Relaxed structures: CaZn3Ga

In CaZn3Ga, one Ga atom in 5 was replaced by In or Pb. All runs used one cell of 25 atoms, in which the atoms and the lattice relaxed.

CaZn3Ga (I4mm), relaxed in r2SCAN+SOC:
{"group": "I4mm", "cell": {"a": 4.178, "c": 10.679}, "sites": [["Ca", "2a", 0, 0, 0.0001], ["Ga", "2a", 0, 0, 0.6159], ["Zn", "2a", 0, 0, 0.3843], ["Zn", "4b", 0, 0.5, 0.2506]]}

CaZn3Ga (I4mm), relaxed in HSE06:
{"group": "I4mm", "cell": {"a": 4.23, "c": 10.888}, "sites": [["Ca", "2a", 0, 0, 0.001], ["Ga", "2a", 0, 0, 0.6155], ["Zn", "2a", 0, 0, 0.3858], ["Zn", "4b", 0, 0.5, 0.2496]]}

In substituting for Ga in CaZn3Ga (I4mm), 1 in 5, relaxed in r2SCAN:
{"group": "I4", "cell": {"a": 9.428, "c": 10.719}, "sites": [["Ca", "2a", 0, 0, 0.8095], ["Ca", "8c", 0.0996, 0.3012, 0.2984], ["Ga", "8c", 0.0918, 0.2959, 0.6892], ["In", "2a", 0, 0, 0.1644], ["Zn", "2a", 0, 0, 0.4146], ["Zn", "4b", 0, 0.5, 0.0525], ["Zn", "8c", 0.1015, 0.3016, 0.919], ["Zn", "8c", 0.1021, 0.8046, 0.5498], ["Zn", "8c", 0.1109, 0.7766, 0.0434]]}

In substituting for Ga in CaZn3Ga (I4mm), 1 in 5, relaxed in PBEsol:
{"group": "I4", "cell": {"a": 9.34, "c": 10.693}, "sites": [["Ca", "2a", 0, 0, 0.8103], ["Ca", "8c", 0.0997, 0.3011, 0.2984], ["Ga", "8c", 0.0923, 0.2958, 0.6901], ["In", "2a", 0, 0, 0.1655], ["Zn", "2a", 0, 0, 0.4131], ["Zn", "4b", 0, 0.5, 0.0525], ["Zn", "8c", 0.1014, 0.8051, 0.5497], ["Zn", "8c", 0.1022, 0.3023, 0.9187], ["Zn", "8c", 0.1104, 0.777, 0.0428]]}

In substituting for Ga in CaZn3Ga (I4mm), 1 in 5, relaxed in r2SCAN+SOC:
{"group": "I4", "cell": {"a": 9.429, "c": 10.714}, "sites": [["Ca", "2a", 0, 0, 0.8094], ["Ca", "8c", 0.0996, 0.3013, 0.2983], ["Ga", "8c", 0.0919, 0.2961, 0.6891], ["In", "2a", 0, 0, 0.1646], ["Zn", "2a", 0, 0, 0.4147], ["Zn", "4b", 0, 0.5, 0.0524], ["Zn", "8c", 0.1015, 0.3017, 0.919], ["Zn", "8c", 0.1021, 0.8046, 0.55], ["Zn", "8c", 0.1108, 0.7767, 0.0434]]}

In substituting for Ga in CaZn3Ga (I4mm), 1 in 5, relaxed in HSE06:
{"group": "I4", "cell": {"a": 9.549, "c": 10.911}, "sites": [["Ca", "2a", 0, 0, 0.8091], ["Ca", "8c", 0.1, 0.3012, 0.2973], ["Ga", "8c", 0.0919, 0.2956, 0.6898], ["In", "2a", 0, 0, 0.1634], ["Zn", "2a", 0, 0, 0.4112], ["Zn", "4b", 0, 0.5, 0.0539], ["Zn", "8c", 0.1013, 0.8055, 0.5508], ["Zn", "8c", 0.1021, 0.3022, 0.918], ["Zn", "8c", 0.1107, 0.7765, 0.0444]]}

Pb substituting for Ga in CaZn3Ga (I4mm), 1 in 5, relaxed in r2SCAN:
{"group": "I4", "cell": {"a": 9.435, "c": 10.791}, "sites": [["Ca", "2a", 0, 0, 0.8061], ["Ca", "8c", 0.1009, 0.3017, 0.2995], ["Ga", "8c", 0.093, 0.2972, 0.6882], ["Pb", "2a", 0, 0, 0.1725], ["Zn", "2a", 0, 0, 0.4275], ["Zn", "4b", 0, 0.5, 0.0517], ["Zn", "8c", 0.1004, 0.3023, 0.9165], ["Zn", "8c", 0.1039, 0.7989, 0.5517], ["Zn", "8c", 0.1117, 0.7761, 0.0398]]}

Pb substituting for Ga in CaZn3Ga (I4mm), 1 in 5, relaxed in PBEsol:
{"group": "I4", "cell": {"a": 9.355, "c": 10.749}, "sites": [["Ca", "2a", 0, 0, 0.8077], ["Ca", "8c", 0.1007, 0.3018, 0.2994], ["Ga", "8c", 0.0928, 0.2966, 0.6895], ["Pb", "2a", 0, 0, 0.1712], ["Zn", "2a", 0, 0, 0.4245], ["Zn", "4b", 0, 0.5, 0.052], ["Zn", "8c", 0.101, 0.3028, 0.9168], ["Zn", "8c", 0.1032, 0.8002, 0.5512], ["Zn", "8c", 0.112, 0.7751, 0.0395]]}

Pb substituting for Ga in CaZn3Ga (I4mm), 1 in 5, relaxed in r2SCAN+SOC:
{"group": "I4", "cell": {"a": 9.427, "c": 10.795}, "sites": [["Ca", "2a", 0, 0, 0.8051], ["Ca", "8c", 0.1009, 0.3017, 0.2997], ["Ga", "8c", 0.0936, 0.2976, 0.6878], ["Pb", "2a", 0, 0, 0.1749], ["Zn", "2a", 0, 0, 0.4292], ["Zn", "4b", 0, 0.5, 0.0514], ["Zn", "8c", 0.1001, 0.302, 0.916], ["Zn", "8c", 0.1041, 0.7978, 0.5517], ["Zn", "8c", 0.1111, 0.7775, 0.04]]}

Pb substituting for Ga in CaZn3Ga (I4mm), 1 in 5, relaxed in HSE06:
{"group": "I4", "cell": {"a": 9.548, "c": 10.982}, "sites": [["Ca", "2a", 0, 0, 0.8053], ["Ca", "8c", 0.1014, 0.3017, 0.2988], ["Ga", "8c", 0.0934, 0.2971, 0.6884], ["Pb", "2a", 0, 0, 0.1727], ["Zn", "2a", 0, 0, 0.4243], ["Zn", "4b", 0, 0.5, 0.0528], ["Zn", "8c", 0.1006, 0.3026, 0.9152], ["Zn", "8c", 0.1033, 0.7993, 0.5524], ["Zn", "8c", 0.1111, 0.7773, 0.0413]]}
